Magnetic moments of Cr3Pd5Cu4 (Pmmn)

The starting structure is that of NbPd3 (Pmmn), with Nb replaced by Cr, and the Pd on one of its sites replaced by Cu.

VASP relaxed the atoms and the lattice in PBE, with PBE PAW potentials (Cr_pv, Cu, Pd), a 520 eV cutoff, Gaussian smearing of 0.1 eV and 5×2×6 k-points along the computed cell's own vectors. The spins are collinear and spin–orbit coupling is left out, so no moment has an orbital part. An atom's moment is the part within a sphere round it, so the atoms' moments needn't add up to the cell's. In a test, such moments on V to Ni lay typically 0.2 to 0.4 μB from measured ordered moments. In a test, a search of spin orders like the one below ended with antiparallel spins for three in four known antiferromagnets, and with parallel ones for seven in eight ferromagnets.

Computing times, on virtual CPUs of a shared Intel Xeon server
Method | k-points | Work | Runs | Total CPU time
PBE (VASP) | 5×2×6 | 1 cell of 24 atoms, relaxed | 6 | 8.8 h
A total includes any relaxation, mostly from another method's geometry, and further runs for band edges, spin states, other properties or references, whose cells and meshes can differ.

The PBE formation energy is against the pure elements, each relaxed by the same method, and has no fitted corrections. In a test on known compounds, such values lay typically 0.05 eV per atom from measured enthalpies, and over 0.18 in one case of ten. It doesn't show whether the crystal is stable against other compounds.

The crystal is orthorhombic (Pmmn). Its 24-atom cell in JSON:
{"lattice_angstrom": [[5.4299, 0.0, 0.0], [0.0, 13.1991, 0.0], [0.0, 0.0, 4.721]], "species": ["Cr", "Cr", "Cr", "Cr", "Cr", "Cr", "Cu", "Cu", "Cu", "Cu", "Cu", "Cu", "Cu", "Cu", "Pd", "Pd", "Pd", "Pd", "Pd", "Pd", "Pd", "Pd", "Pd", "Pd"], "fractional": [[0.5, 0.8359, 0.6617], [0.0, 0.6641, 0.3383], [0.0, 0.0, 0.9792], [0.0, 0.3359, 0.3383], [0.5, 0.1641, 0.6617], [0.5, 0.5, 0.0208], [0.7536, 0.8313, 0.1574], [0.7464, 0.3313, 0.8426], [0.7536, 0.1687, 0.1574], [0.2464, 0.8313, 0.1574], [0.7464, 0.6687, 0.8426], [0.2464, 0.1687, 0.1574], [0.2536, 0.6687, 0.8426], [0.2536, 0.3313, 0.8426], [0.7461, 0.5, 0.5239], [0.7539, 0.0, 0.4761], [0.5, 0.6732, 0.3354], [0.0, 0.1732, 0.6646], [0.2461, 0.0, 0.4761], [0.5, 0.0, 0.9853], [0.5, 0.3268, 0.3354], [0.0, 0.8268, 0.6646], [0.0, 0.5, 0.0147], [0.2539, 0.5, 0.5239]]}

Spin moments in μB, in the same order of atoms:
PBE: 3.27 −3.27 −3.20 −3.27 3.27 3.20 −0.01 0.01 −0.01 −0.01 0.01 −0.01 0.01 0.01 −0.03 0.03 0.03 −0.03 0.03 0.06 0.03 −0.03 −0.06 −0.03

Net spin moment of the 24-atom cell: PBE gives 0.00 μB
Formation energy: PBE gives −0.010 eV/atom
Volume: PBE gives 14.10 Å³ per atom

In PBE the state given has antiparallel spins that cancel, and no gap or one of under 0.1 eV. Its spins started with sizes of 3 μB on Cr. The crystal was first relaxed from a start with parallel spins, and two other patterns of signs were then tried at that geometry. The lower lay 129 meV per atom of Cr below the first state, so it was relaxed in its turn and is the one given. The first had parallel spins, with a net moment of 20.57 μB for this cell. An order that wasn't tried may lie lower. The relaxation kept the symmetry of the atoms and their starting spins. Any distortions of under 0.02 Å were then averaged out.